Relaxed structures from a DFT study of interstitial N in La2O3 (P-3m1)

They can include metastable forms and reference structures, such as a clean host or a free molecule. Learned potentials proposed many of the starting structures, and made any amorphous part.

A periodic cell (La48NO72, charge -2, atomic moments summing to 0.7 μB), relaxed in r2SCAN:
121
Lattice="-11.8058 -6.8161 0 0 -13.6322 0 -7.8705 0 12.2532" pbc="T T T"
O -5.901 -3.406 0.005
La -11.786 -18.158 1.487
La -9.907 -14.713 1.462
La -7.864 -11.38 1.482
La -3.93 -11.38 1.485
La -11.827 -11.35 1.483
La -5.91 -8.037 1.462
La -9.818 -7.931 1.483
La -1.987 -7.941 1.486
La -1.883 -1.098 1.461
La -5.905 -14.874 1.599
La -7.77 -4.49 1.598
La -4.026 -4.479 1.598
O -8.014 -15.824 2.04
O -5.894 -5.842 2.042
O -3.793 -2.18 2.041
O -11.82 -15.897 2.146
O -5.896 -12.491 2.122
O -1.955 -12.481 2.147
O -3.928 -9.101 2.146
O -9.839 -5.671 2.122
O -1.969 -5.682 2.122
O -9.843 -12.47 2.151
O -11.778 -9.091 2.151
O -7.886 -9.103 2.15
O -5.901 -3.405 3.18
O -11.841 -18.17 3.938
O -13.757 -14.799 3.937
O -9.824 -14.764 3.948
O -11.778 -11.363 3.934
O -7.879 -11.331 3.935
O -3.913 -11.328 3.937
O -13.777 -7.961 3.949
O -9.855 -7.969 3.936
O -5.909 -7.938 3.949
O -5.909 -14.557 4.014
O -8.045 -4.65 4.015
O -3.751 -4.638 4.016
La -7.772 -15.962 4.49
La -5.896 -5.562 4.491
La -4.036 -2.32 4.489
La -13.798 -19.333 4.603
La -11.771 -15.911 4.601
La -13.683 -12.552 4.62
La -9.81 -12.506 4.609
La -5.896 -12.386 4.621
La -11.829 -9.103 4.608
La -7.872 -9.055 4.608
La -3.942 -9.052 4.602
La -9.931 -5.724 4.621
O -11.76 -13.65 6.104
O -9.836 -10.22 6.142
O -5.905 -10.171 6.105
O -11.845 -6.84 6.105
N -5.901 -3.403 6.086
O -15.712 -20.363 6.17
O -9.925 -17.053 6.171
O -13.772 -17.037 6.17
O -15.682 -13.698 6.173
O -7.893 -13.536 6.183
O -13.679 -10.246 6.183
O -7.936 -6.881 6.184
La -9.822 -14.773 7.604
La -15.69 -11.384 7.593
La -7.886 -11.364 7.633
La -11.804 -11.338 7.634
La -13.786 -7.957 7.606
La -9.818 -7.958 7.634
La -5.899 -7.931 7.607
La -7.917 -4.571 7.592
La -5.903 -1.076 7.594
La -15.715 -18.173 7.656
La -13.785 -14.784 7.657
La -11.815 -4.521 7.656
O -15.751 -15.904 8.327
O -11.8 -15.889 8.326
O -13.747 -12.519 8.298
O -9.85 -12.499 8.3
O -5.892 -12.457 8.297
O -15.761 -9.091 8.253
O -11.801 -9.068 8.3
O -7.855 -9.094 8.301
O -13.764 -5.686 8.325
O -9.871 -5.686 8.298
O -5.896 -5.655 8.255
O -7.853 -2.285 8.254
O -15.718 -11.357 10.038
O -17.718 -7.931 10.038
O -7.878 -4.558 10.038
O -15.723 -18.168 10.105
O -13.776 -14.782 10.106
O -9.818 -14.771 10.063
O -17.711 -14.745 10.065
O -7.879 -11.372 10.07
O -11.811 -11.341 10.07
O -13.786 -7.963 10.064
O -9.818 -7.949 10.07
O -11.817 -4.529 10.105
La -17.694 -12.475 10.695
La -9.854 -12.496 10.723
La -15.761 -9.081 10.693
La -11.796 -9.069 10.723
La -7.858 -9.099 10.723
La -7.861 -2.289 10.695
La -17.698 -19.297 10.759
La -15.759 -15.89 10.773
La -11.785 -15.89 10.772
La -13.765 -12.507 10.759
La -13.772 -5.699 10.772
La -9.851 -5.673 10.759
O -19.653 -20.439 12.237
O -17.768 -17.025 12.173
O -15.77 -13.575 12.193
O -11.765 -13.582 12.174
O -17.707 -10.22 12.187
O -13.779 -10.241 12.235
O -9.836 -10.222 12.228
O -15.77 -6.867 12.194
O -11.783 -6.871 12.173
O -7.884 -6.797 12.237
O -9.773 -3.404 12.193

A periodic cell (La48NO72, atomic moments summing to 0.8 μB), relaxed in r2SCAN:
121
Lattice="-11.8058 -6.8161 0 0 -13.6322 0 -7.8705 0 12.2532" pbc="T T T"
O -3.951 -13.707 0.049
O -7.878 -13.626 0.005
O -5.907 -10.226 -0.001
O -1.932 -10.205 0.028
O -5.908 -3.411 0
O -1.995 -3.43 0.011
O -0.333 -0.648 0.09
La -5.935 -14.773 1.518
La -9.833 -14.736 1.515
La -11.819 -11.352 1.53
La -3.899 -11.39 1.506
La -7.864 -11.344 1.504
La -5.913 -7.969 1.492
La -9.9 -7.926 1.506
La -1.973 -7.942 1.507
La -7.886 -4.556 1.527
La -3.961 -4.579 1.508
La -11.785 -18.057 1.598
La -2.11 -1.247 1.636
O -1.912 -12.549 2.149
O -7.919 -9.06 2.121
O -3.935 -9.11 2.149
O -7.896 -15.907 2.176
O -11.796 -15.831 2.214
O -9.83 -12.475 2.173
O -5.897 -12.486 2.159
O -5.918 -5.702 2.167
O -1.978 -5.682 2.172
O -4.044 -2.342 2.241
O -11.837 -9.123 2.279
O -9.834 -5.661 2.269
O -3.907 -11.382 3.938
O -7.864 -11.34 3.948
O -5.91 -7.967 3.926
O -11.825 -18.135 4.012
O -13.793 -14.771 3.962
O -9.839 -14.743 3.978
O -5.935 -14.748 3.977
O -11.81 -11.391 3.987
O -13.838 -7.99 4.026
O -9.854 -7.955 3.964
O -3.947 -4.577 3.964
O -7.858 -4.538 3.985
La -13.763 -19.34 4.62
La -7.89 -15.904 4.624
La -13.788 -12.5 4.625
La -9.832 -12.481 4.628
La -5.897 -12.484 4.613
La -7.882 -9.068 4.599
La -3.945 -9.1 4.601
La -9.842 -5.678 4.637
La -5.906 -5.697 4.614
La -11.814 -15.868 4.659
La -11.819 -9.108 4.653
La -4.003 -2.311 4.677
O -13.794 -17.036 6.139
O -9.848 -17.037 6.124
O -11.824 -13.642 6.149
O -7.868 -13.62 6.138
O -3.945 -13.633 6.129
O -9.844 -10.223 6.125
O -5.879 -10.198 6.095
O -11.824 -6.831 6.113
O -7.862 -6.814 6.105
O -3.934 -6.821 6.125
O -5.884 -3.414 6.114
O -13.808 -10.259 6.162
La -15.692 -18.148 7.58
La -13.777 -14.76 7.646
La -9.839 -14.769 7.621
La -11.807 -11.38 7.648
La -7.872 -11.341 7.598
La -13.789 -7.965 7.636
La -9.859 -7.968 7.627
La -5.891 -7.957 7.622
La -7.869 -4.592 7.581
La -11.804 -4.545 7.631
La -5.92 -1.106 7.635
La -15.743 -11.356 7.655
O -5.859 -12.46 8.232
O -7.86 -2.324 8.232
O -15.734 -15.882 8.292
O -11.816 -15.908 8.28
O -13.775 -12.488 8.33
O -9.837 -12.495 8.289
O -15.776 -9.072 8.313
O -11.824 -9.112 8.302
O -7.876 -9.055 8.262
O -13.757 -5.702 8.277
O -9.852 -5.703 8.265
O -5.892 -5.688 8.285
O -15.655 -18.118 10.02
O -9.825 -14.785 10.012
O -7.863 -11.315 9.967
O -7.889 -4.637 10.024
O -17.706 -14.777 10.08
O -13.763 -14.751 10.093
O -11.771 -11.389 10.129
O -15.749 -11.345 10.106
O -13.79 -7.966 10.089
O -9.859 -7.972 10.075
O -17.769 -7.91 10.096
O -11.793 -4.543 10.075
La -17.603 -19.204 10.639
La -7.878 -2.413 10.632
La -15.72 -15.877 10.744
La -11.792 -15.896 10.735
La -17.71 -12.517 10.739
La -9.783 -12.511 10.735
La -15.786 -9.062 10.748
La -11.821 -9.105 10.746
La -7.874 -9.094 10.722
La -13.755 -5.68 10.733
La -9.858 -5.716 10.735
La -13.776 -12.484 10.763
N -19.361 -19.931 12.189
O -17.699 -17.036 12.243
O -17.769 -10.244 12.213
O -15.716 -6.754 12.216
O -11.81 -6.827 12.247
O -7.874 -6.818 12.25

A periodic cell (La48NO72, charge +2, atomic moments summing to 0.8 μB), relaxed in r2SCAN:
121
Lattice="-11.8058 -6.8161 0 0 -13.6322 0 -7.8705 0 12.2532" pbc="T T T"
O -11.79 -13.552 0.033
O -9.867 -10.182 0.036
O -11.796 -6.834 0.001
O -3.929 -6.832 0.013
O -5.896 -3.408 0.005
O -3.885 -13.671 0.061
O -1.796 -3.301 0.15
La -9.61 -7.843 1.083
La -11.763 -18.232 1.52
La -9.845 -14.758 1.513
La -5.913 -14.742 1.514
La -11.804 -11.386 1.524
La -3.92 -11.368 1.52
La -7.888 -11.333 1.507
La -1.956 -7.98 1.502
La -5.855 -7.942 1.502
La -7.808 -4.493 1.505
La -3.919 -4.545 1.519
La -2.033 -1.112 1.534
O -11.791 -15.933 2.144
O -7.89 -9.021 2.149
O -9.724 -5.672 2.118
O -7.877 -15.867 2.174
O -9.852 -12.482 2.186
O -5.912 -12.465 2.153
O -1.966 -12.508 2.186
O -3.923 -9.108 2.169
O -5.875 -5.676 2.183
O -1.952 -5.697 2.16
O -3.959 -2.273 2.17
O -11.601 -8.948 2.403
N -11.257 -7.774 3.03
O -10.1 -8.005 3.736
O -11.786 -18.181 3.945
O -13.77 -14.796 3.942
O -7.88 -11.339 3.936
O -3.945 -4.56 3.949
O -9.857 -14.748 3.968
O -5.91 -14.74 3.957
O -3.913 -11.387 3.98
O -11.85 -11.331 3.974
O -13.818 -8.044 4.016
O -5.897 -7.964 3.953
O -7.847 -4.506 3.967
La -13.735 -19.367 4.611
La -11.811 -15.913 4.602
La -7.874 -15.861 4.625
La -13.804 -12.543 4.612
La -9.851 -12.476 4.614
La -5.909 -12.474 4.608
La -7.856 -9.097 4.588
La -3.929 -9.111 4.609
La -5.903 -5.693 4.604
La -9.807 -5.593 4.608
La -3.993 -2.294 4.631
La -11.99 -9.242 5.028
O -8.05 -6.906 5.965
O -13.757 -17.055 6.143
O -7.877 -13.604 6.12
O -13.816 -10.308 6.133
O -9.841 -10.165 6.069
O -5.973 -10.184 6.065
O -11.804 -6.846 6.145
O -3.93 -6.82 6.115
O -9.834 -3.455 6.094
O -5.902 -3.389 6.132
O -11.824 -13.623 6.153
O -15.727 -6.81 6.188
La -15.693 -18.178 7.613
La -13.777 -14.79 7.635
La -9.841 -14.748 7.629
La -15.77 -11.393 7.615
La -7.874 -11.348 7.615
La -5.898 -7.984 7.633
La -11.785 -4.527 7.65
La -7.881 -4.501 7.636
La -5.887 -1.113 7.634
La -11.84 -11.451 7.724
La -13.803 -7.9 7.684
La -9.836 -7.941 7.656
O -11.828 -9.13 8.229
O -5.956 -5.708 8.238
O -15.757 -15.907 8.281
O -11.796 -15.898 8.298
O -13.81 -12.524 8.333
O -9.834 -12.49 8.299
O -5.894 -12.463 8.269
O -15.739 -9.103 8.288
O -7.872 -9.084 8.299
O -13.737 -5.654 8.325
O -9.824 -5.675 8.309
O -7.858 -2.242 8.281
O -15.708 -18.166 10.062
O -17.719 -14.766 10.074
O -13.77 -14.775 10.101
O -9.841 -14.758 10.072
O -15.779 -11.383 10.059
O -11.827 -11.393 10.117
O -7.878 -11.35 10.06
O -9.846 -7.952 10.103
O -13.747 -7.941 10.07
O -11.749 -4.513 10.137
O -7.872 -4.524 10.07
O -17.662 -7.916 10.16
La -17.697 -19.221 10.663
La -15.752 -15.898 10.741
La -11.813 -15.872 10.743
La -17.735 -12.513 10.729
La -15.676 -9.133 10.671
La -11.796 -9.106 10.745
La -9.813 -5.697 10.748
La -7.875 -2.256 10.724
La -13.824 -12.508 10.771
La -9.828 -12.494 10.762
La -7.868 -9.101 10.751
La -13.735 -5.654 10.763
O -17.705 -17.033 12.191
O -15.76 -13.606 12.239
O -13.803 -10.21 12.215
O -9.835 -10.244 12.235
O -15.647 -6.789 12.251

A periodic cell (La24NO36, charge -1), relaxed in r2SCAN:
61
Lattice="7.8705 0 -6.1266 -3.9353 6.8161 -6.1266 3.9353 6.8161 6.1266" pbc="T T T"
O 1.974 5.677 -8.291
O 5.9 5.658 -8.326
O 3.943 9.052 -8.321
La 3.943 4.552 -7.666
La 1.968 7.945 -7.664
La 5.937 7.932 -7.621
O 5.872 3.426 -6.201
O 1.981 10.164 -6.205
O 0.031 6.841 -6.115
O 3.947 6.779 -6.125
O -3.53 7.038 -6.027
O 5.909 9.771 -6.027
La 1.98 5.672 -4.651
La 5.914 12.491 -4.675
La 7.943 2.244 -4.632
La 3.879 2.254 -4.639
La 5.911 5.63 -4.622
La -1.942 5.736 -4.643
La 3.988 9.034 -4.64
La 7.835 9.049 -4.632
La 0.058 9.089 -4.622
O 5.915 1.139 -4.04
O 3.934 4.543 -3.962
O 7.891 4.531 -3.974
O 0.019 4.554 -3.962
O 1.988 7.928 -3.956
O 3.943 11.347 -4.044
O 7.884 11.352 -4.038
O 5.923 7.852 -3.903
O -1.877 7.996 -3.898
O 9.837 5.688 -2.288
O -0.027 2.305 -2.165
O 3.965 2.267 -2.201
O 5.91 5.621 -2.163
O 1.982 5.675 -2.188
O 0.058 9.098 -2.163
O 3.943 9.095 -2.198
O 7.859 9.102 -2.193
O 2.011 12.506 -2.202
La 1.978 1.155 -1.501
La 3.941 4.523 -1.522
La 7.819 4.473 -1.487
La -0.001 4.562 -1.519
La 1.997 7.947 -1.52
La 5.897 7.925 -1.496
La 9.832 8.038 -1.494
La 0.108 11.328 -1.494
La 3.951 11.345 -1.546
N 9.863 5.669 -0.844
O 2.027 10.253 -0.09
O 2.008 3.443 -0.02
O 0.038 6.766 -0.023
O 3.902 6.807 -0.021
O 5.878 10.23 0
O 7.509 7.034 0.099
La 1.977 5.675 1.422
La 5.909 5.737 1.493
La 3.917 9.116 1.509
O 1.972 7.948 2.145
O 3.949 4.546 2.152
O 5.828 7.989 2.22

A periodic cell (La24NO36, charge -1), relaxed in r2SCAN:
61
Lattice="7.8705 0 -6.1266 -3.9353 6.8161 -6.1266 3.9353 6.8161 6.1266" pbc="T T T"
O 5.889 5.709 -8.292
O 1.947 5.682 -8.189
O 3.959 9.14 -8.245
La 3.966 4.524 -7.586
La 2.005 7.99 -7.631
La 5.929 7.969 -7.594
O 7.399 12.968 -6.19
O 1.991 3.431 -6.132
O 5.938 3.468 -6.114
O 0.011 6.934 -6.144
O 3.975 6.862 -6.105
O 5.906 10.2 -6.1
La 4.016 2.295 -4.654
La 1.975 5.698 -4.659
La -2.079 5.785 -4.653
La 0.025 9.051 -4.655
La 7.93 2.375 -4.557
La 5.916 5.724 -4.626
La 3.962 9.089 -4.622
La 7.923 9.105 -4.575
La 5.841 12.441 -4.494
O -0.044 4.636 -4.06
O 5.947 1.128 -3.956
O 3.947 4.574 -3.993
O 2.015 7.952 -3.967
O 7.863 4.659 -3.949
O 5.946 7.994 -3.916
O 3.874 11.326 -3.882
O -1.913 8.005 -3.844
O 7.865 11.322 -3.828
O 0.026 2.37 -2.329
O 9.852 5.663 -2.306
O 4.037 2.348 -2.236
O 1.963 5.676 -2.213
O 5.904 5.716 -2.165
O 0.05 9.023 -2.202
O 1.952 12.54 -2.186
O 7.963 9.039 -2.083
O 3.968 9.098 -2.133
La 2.027 1.239 -1.605
La -0.023 4.573 -1.564
La 0.011 11.267 -1.622
La 3.952 4.581 -1.518
La 7.905 4.604 -1.503
La 1.996 7.944 -1.51
La 9.993 7.897 -1.477
La 5.945 7.975 -1.48
La 3.887 11.378 -1.461
N 0.347 0.531 0.039
O 1.99 3.436 -0.041
O 5.932 3.432 -0.002
O 7.907 6.723 0.018
O 0.024 6.846 -0.01
O 3.934 6.807 -0.033
O 1.946 10.211 -0.045
La 3.947 9.146 1.446
La 1.981 5.707 1.459
La 5.904 5.688 1.484
O 3.957 4.519 2.09
O 5.951 7.99 2.06
O 2.018 7.97 2.151

A periodic cell (La48NO72, charge +1, atomic moments summing to 1.5 μB), relaxed in r2SCAN:
121
Lattice="-11.8058 -6.8161 0 0 -13.6322 0 -7.8705 0 12.2532" pbc="T T T"
N -11.439 -20.007 0.036
O -3.898 -13.662 0.014
O -7.871 -13.63 0.01
O -1.927 -10.247 0.018
O 0.001 -6.818 0
O -5.902 -3.41 0.001
O -1.975 -3.4 0.005
La -5.945 -14.781 1.522
La -9.827 -14.719 1.521
La -7.839 -11.371 1.508
La -3.885 -11.381 1.509
La -11.815 -11.325 1.516
La -5.879 -7.973 1.496
La -1.969 -7.915 1.508
La -7.888 -4.56 1.523
La -3.97 -4.571 1.509
La -11.79 -18.015 1.635
La -9.769 -7.989 1.586
La -2.12 -1.233 1.649
O -3.914 -9.102 2.147
O -7.897 -15.912 2.176
O -11.795 -15.81 2.223
O -9.832 -12.461 2.162
O -5.876 -12.502 2.156
O -1.887 -12.544 2.162
O -7.852 -9.099 2.171
O -11.813 -9.04 2.207
O -9.862 -5.687 2.232
O -5.919 -5.705 2.158
O -1.974 -5.66 2.16
O -4.037 -2.328 2.236
O -3.896 -11.377 3.945
O -5.888 -7.968 3.934
O -11.812 -18.114 4.015
O -5.939 -14.762 3.979
O -13.783 -14.749 3.955
O -9.828 -14.733 3.982
O -7.849 -11.368 3.954
O -11.811 -11.34 3.961
O -13.834 -7.994 4.021
O -9.801 -7.974 3.979
O -7.874 -4.557 3.975
O -3.949 -4.569 3.959
La -13.755 -19.333 4.63
La -7.89 -15.913 4.629
La -13.788 -12.486 4.615
La -9.835 -12.465 4.616
La -5.882 -12.498 4.614
La -11.803 -9.078 4.637
La -7.834 -9.104 4.642
La -3.922 -9.086 4.601
La -9.846 -5.686 4.639
La -5.898 -5.707 4.611
La -11.81 -15.841 4.678
La -4.002 -2.311 4.684
O -13.787 -17.024 6.133
O -11.826 -13.618 6.125
O -9.837 -10.226 6.126
O -5.881 -10.207 6.1
O -11.805 -6.832 6.085
O -7.85 -6.835 6.128
O -3.935 -6.819 6.126
O -9.837 -3.411 6.125
O -5.889 -3.429 6.117
O -3.937 -0.001 6.127
O -7.868 -13.618 6.167
O -13.797 -10.247 6.154
La -15.675 -18.143 7.571
La -9.833 -14.767 7.61
La -13.777 -14.745 7.643
La -11.841 -11.351 7.611
La -7.872 -11.376 7.618
La -13.795 -7.955 7.636
La -9.84 -7.987 7.636
La -5.888 -7.968 7.638
La -7.865 -4.612 7.574
La -11.785 -4.541 7.624
La -5.92 -1.114 7.625
La -15.754 -11.365 7.653
O -5.842 -12.456 8.239
O -7.862 -2.337 8.235
O -15.726 -15.884 8.296
O -11.806 -15.899 8.274
O -13.789 -12.483 8.32
O -9.873 -12.479 8.274
O -15.781 -9.074 8.308
O -11.825 -9.085 8.295
O -7.864 -9.114 8.294
O -13.738 -5.692 8.272
O -9.847 -5.719 8.271
O -5.892 -5.704 8.298
O -15.638 -18.125 10.021
O -9.819 -14.771 10.007
O -7.878 -4.642 10.027
O -17.702 -14.792 10.094
O -13.756 -14.746 10.097
O -11.822 -11.353 10.081
O -7.864 -11.413 10.05
O -15.761 -11.349 10.107
O -13.798 -7.951 10.092
O -9.842 -7.989 10.089
O -17.788 -7.905 10.096
O -11.778 -4.542 10.076
La -17.556 -19.213 10.617
La -7.881 -2.434 10.61
La -15.705 -15.88 10.745
La -11.784 -15.893 10.728
La -17.707 -12.536 10.744
La -9.908 -12.472 10.666
La -15.788 -9.068 10.743
La -11.834 -9.081 10.742
La -7.863 -9.125 10.737
La -13.729 -5.673 10.731
La -9.846 -5.731 10.732
La -13.794 -12.477 10.757
O -17.701 -17.052 12.246
O -17.752 -10.2 12.234
O -15.765 -6.792 12.239
O -11.804 -6.821 12.244
O -8.319 -0.515 12.194
O -13.773 -10.224 12.252

A periodic cell (La24NO36, charge +1, atomic moments summing to 1.5 μB), relaxed in r2SCAN:
61
Lattice="7.8705 0 -6.1266 -3.9353 6.8161 -6.1266 3.9353 6.8161 6.1266" pbc="T T T"
O 5.924 5.613 -8.366
O 1.91 5.725 -8.368
O 3.979 9.031 -8.286
La 3.835 4.616 -7.795
La 1.941 7.981 -7.659
La 5.954 7.878 -7.627
N 5.881 3.313 -6.709
O 2.071 3.4 -6.178
O 0.002 6.813 -6.165
O 7.823 6.758 -6.175
O 5.911 10.221 -6.164
O 3.98 6.76 -6.149
O 5.937 3.493 -5.46
La -1.933 5.645 -4.683
La 2.053 5.687 -4.696
La 0.035 9.037 -4.653
La 3.949 9.137 -4.653
La 7.883 9.134 -4.695
La 5.866 12.561 -4.701
La 3.832 2.23 -4.544
La 7.985 2.194 -4.545
La 5.925 5.834 -4.518
O 0.072 4.543 -4.05
O 5.895 1.175 -3.963
O -1.902 7.895 -3.95
O 2.013 7.957 -4.003
O 3.91 11.392 -4.015
O 7.836 11.412 -4.048
O 7.859 4.518 -3.93
O 3.977 4.551 -3.935
O 5.911 8.049 -3.947
O -0.048 2.269 -2.275
O 7.908 9.12 -2.275
O 3.876 2.265 -2.158
O 9.848 5.581 -2.248
O 2.029 5.704 -2.227
O 0.037 9.051 -2.192
O 3.946 9.133 -2.178
O 1.934 12.482 -2.204
O 5.933 5.744 -2.142
La 0.111 4.573 -1.662
La 9.825 7.798 -1.693
La -0.001 11.303 -1.553
La 3.91 11.402 -1.554
La 1.887 1.125 -1.512
La 7.871 4.493 -1.522
La 3.981 4.557 -1.527
La 2.015 7.954 -1.541
La 5.946 8.031 -1.495
O -0.014 0.059 -0.052
O 5.911 3.395 -0.072
O 1.876 3.389 -0.024
O 3.939 6.813 -0.038
O 7.925 6.879 -0.04
O 1.969 10.231 0.004
La 1.937 5.596 1.418
La 3.898 9.066 1.438
La 5.862 5.674 1.46
O 3.935 4.493 2.101
O 1.943 7.879 2.059
O 5.848 7.925 2.154

A periodic cell (La24NO36, charge +3), relaxed in r2SCAN:
61
Lattice="7.8705 0 -6.1266 -3.9353 6.8161 -6.1266 3.9353 6.8161 6.1266" pbc="T T T"
O 3.992 6.773 -12.146
O 5.867 5.639 -8.266
O 2.11 5.677 -8.283
O 3.977 8.932 -8.236
La 1.846 7.978 -7.765
La 3.944 4.35 -7.749
La 6.035 7.937 -7.722
O 0.121 6.803 -6.178
O 5.891 3.307 -6.129
O 3.571 7.228 -6.094
O 7.889 6.632 -5.978
O 5.829 10.155 -6.008
N 4.628 6.729 -5.626
O 5.286 7.495 -4.812
La 7.975 9.022 -4.773
La 7.968 2.06 -4.616
La 3.902 2.275 -4.647
La 6.231 5.17 -4.578
La -1.958 5.612 -4.624
La 1.898 5.673 -4.554
La 0.038 9.116 -4.637
La 3.746 9.447 -4.598
La 5.992 12.496 -4.626
O 3.963 4.624 -4.053
O 5.889 1.132 -3.992
O -1.842 7.88 -3.963
O 7.914 11.251 -4.015
O 0.02 4.52 -3.94
O 2.004 7.972 -3.945
O 3.971 11.573 -3.868
O 8.153 4.284 -3.844
O 7.728 8.933 -2.406
O 6.04 5.659 -2.268
O 4.057 9.114 -2.257
O 3.915 2.357 -2.228
O 1.975 5.689 -2.168
O -0.026 2.242 -2.123
O 9.893 5.657 -2.08
O 0.07 9.071 -2.094
O 2.007 12.496 -2.065
La 1.981 1.17 -1.492
La 0.034 4.511 -1.512
La 7.97 4.469 -1.472
La 3.972 4.595 -1.548
La 9.788 7.914 -1.538
La 2.092 7.963 -1.55
La 0.073 11.371 -1.491
La 4.041 11.414 -1.464
La 5.917 7.879 -1.351
O 5.969 10.143 -0.054
O 2.07 3.381 -0.025
O 4.016 6.806 -0.049
O 7.814 6.914 -0.032
O 5.927 3.499 0.061
O 1.981 10.104 0.078
La 2.049 5.623 1.518
La 5.896 5.755 1.581
La 3.916 9.07 1.555
O 4.002 4.533 2.233
O 1.989 7.897 2.158
O 5.886 7.978 2.213

A periodic cell (La48NO72, atomic moments summing to 0.8 μB), relaxed in r2SCAN:
121
Lattice="-11.8058 -6.8161 0 0 -13.6322 0 -7.8705 0 12.2532" pbc="T T T"
O -11.816 -20.421 0.029
O -5.909 -17.024 0.01
O -3.957 -13.597 0.005
O -5.905 -10.235 0.002
O -1.965 -3.408 -0.001
La -11.789 -18.179 1.52
La -9.839 -14.776 1.504
La -5.895 -14.771 1.51
La -11.786 -11.362 1.495
La -7.87 -11.383 1.515
La -3.938 -11.379 1.507
La -5.893 -8.013 1.456
La -1.955 -7.981 1.502
La -9.821 -7.948 1.502
La -3.9 -4.555 1.461
La -7.843 -4.545 1.509
La -1.927 -1.106 1.464
O -11.786 -9.091 2.141
O -7.878 -9.112 2.147
O -5.884 -5.735 2.102
O -1.925 -5.711 2.115
O -3.893 -2.251 2.112
O -11.792 -15.914 2.18
O -7.87 -15.905 2.15
O -9.837 -12.511 2.171
O -5.905 -12.514 2.183
O -1.956 -12.476 2.163
O -3.917 -9.11 2.152
O -9.809 -5.673 2.172
O -3.864 -4.582 3.815
O -11.8 -11.358 3.946
O -9.824 -7.95 3.943
O -5.896 -8.045 3.887
O -13.705 -7.915 3.9
O -11.777 -18.174 3.965
O -13.764 -14.782 3.951
O -9.838 -14.768 3.967
O -5.871 -14.805 3.973
O -7.871 -11.385 3.965
O -3.927 -11.38 3.954
O -7.82 -4.558 3.966
La -5.856 -5.815 4.493
La -3.811 -2.258 4.5
La -13.746 -19.297 4.616
La -11.8 -15.906 4.629
La -7.888 -15.899 4.588
La -13.77 -12.503 4.587
La -9.842 -12.497 4.624
La -5.886 -12.524 4.627
La -11.779 -9.085 4.602
La -7.871 -9.113 4.609
La -3.919 -9.117 4.607
La -9.801 -5.681 4.623
O -5.4 -3.722 5.694
O -15.718 -20.412 6.13
O -13.765 -17.048 6.124
O -11.813 -13.63 6.131
O -13.779 -10.189 6.085
O -9.846 -10.221 6.117
O -5.901 -10.236 6.123
O -7.867 -6.868 6.095
O -11.797 -6.816 6.125
O -3.962 -6.845 6.064
O -7.864 -13.613 6.172
O -9.839 -3.424 6.155
N -6.269 -3.177 6.565
La -15.736 -18.16 7.644
La -13.774 -14.762 7.63
La -11.823 -11.361 7.624
La -7.885 -11.345 7.638
La -9.858 -7.971 7.635
La -13.796 -7.948 7.629
La -5.918 -7.943 7.624
La -11.823 -4.545 7.646
La -9.849 -14.759 7.662
La -15.764 -11.342 7.677
La -7.965 -4.542 7.747
La -5.948 -1.041 7.753
O -15.736 -15.89 8.283
O -11.815 -15.905 8.305
O -13.799 -12.488 8.283
O -9.853 -12.483 8.297
O -15.752 -9.056 8.311
O -11.823 -9.094 8.286
O -7.88 -9.084 8.292
O -13.778 -5.68 8.307
O -9.888 -5.713 8.338
O -5.933 -5.687 8.3
O -5.904 -12.428 8.351
O -7.941 -2.236 8.425
O -15.732 -18.162 10.1
O -17.705 -14.773 10.079
O -13.774 -14.756 10.078
O -9.874 -14.739 10.134
O -15.752 -11.355 10.105
O -11.824 -11.357 10.067
O -7.88 -11.354 10.09
O -13.781 -7.955 10.095
O -9.843 -7.97 10.082
O -17.727 -7.912 10.148
O -7.905 -4.562 10.138
O -11.817 -4.542 10.108
La -15.739 -15.892 10.736
La -17.718 -12.507 10.746
La -13.778 -12.49 10.747
La -9.852 -12.466 10.746
La -15.761 -9.081 10.747
La -11.809 -9.092 10.734
La -7.87 -9.084 10.738
La -13.785 -5.683 10.749
La -17.71 -19.267 10.793
La -11.82 -15.901 10.754
La -9.87 -5.711 10.783
La -7.898 -2.268 10.793
O -19.651 -13.675 12.242
O -15.741 -13.635 12.25
O -17.7 -10.241 12.248
O -9.835 -10.228 12.243
O -11.785 -6.844 12.227
O -17.706 -17.044 12.251
O -15.74 -6.818 12.251

A periodic cell (La24NO36, charge +2, atomic moments summing to 0.8 μB), relaxed in r2SCAN:
61
Lattice="7.8705 0 -6.1266 -3.9353 6.8161 -6.1266 3.9353 6.8161 6.1266" pbc="T T T"
O 3.873 9.061 -8.396
O 1.939 5.683 -8.282
O 5.847 5.707 -8.265
La 1.938 7.935 -7.663
La 5.798 7.972 -7.68
La 3.904 4.546 -7.598
O 0.012 6.759 -6.212
O 7.819 6.884 -6.2
O 2.013 3.541 -6.09
O 5.851 3.462 -6.053
O 3.899 6.898 -6.079
O 2.086 10.212 -6.082
O 5.734 10.193 -6.099
La 7.814 2.27 -4.675
La 3.932 9.022 -4.692
La -0.054 9.181 -4.674
La 3.928 2.309 -4.616
La -2.047 5.693 -4.592
La 1.954 5.74 -4.586
La 5.87 5.684 -4.612
La 7.912 9.118 -4.613
La 5.872 12.426 -4.577
O 5.855 1.095 -4.012
O 7.865 4.553 -4.023
O -2.004 7.962 -4.041
O -0.039 4.647 -3.885
O 3.901 4.571 -3.924
O 1.89 8.021 -3.907
O 5.96 7.971 -3.894
O 7.823 11.347 -3.922
O 3.949 11.185 -3.75
O -0.185 9.202 -2.255
O 3.928 2.288 -2.181
O 5.923 5.631 -2.187
O 9.816 5.67 -2.208
O 8.024 9.097 -2.164
O 2.028 12.5 -2.153
O 1.916 5.704 -2.127
O 0.041 2.32 -2.003
O 3.946 8.638 -1.833
La 3.902 4.527 -1.556
La 1.569 7.947 -1.552
La 2.01 1.112 -1.47
La 7.878 4.475 -1.527
La 6.267 7.821 -1.538
La 9.934 7.895 -1.477
La 0.019 11.435 -1.507
La -0.058 4.607 -1.421
La 3.962 11.39 -1.361
N 3.905 8.226 -0.519
O 3.965 6.881 -0.369
O 2.062 3.48 0.033
O 7.862 6.703 -0.023
O 1.805 10.326 -0.028
O -0.027 13.565 -0.044
La 1.923 5.664 1.538
La 6.044 5.6 1.595
La 3.989 9.243 1.735
O 3.978 4.669 2.084
O 2.053 7.96 2.143
O 5.891 7.926 2.165
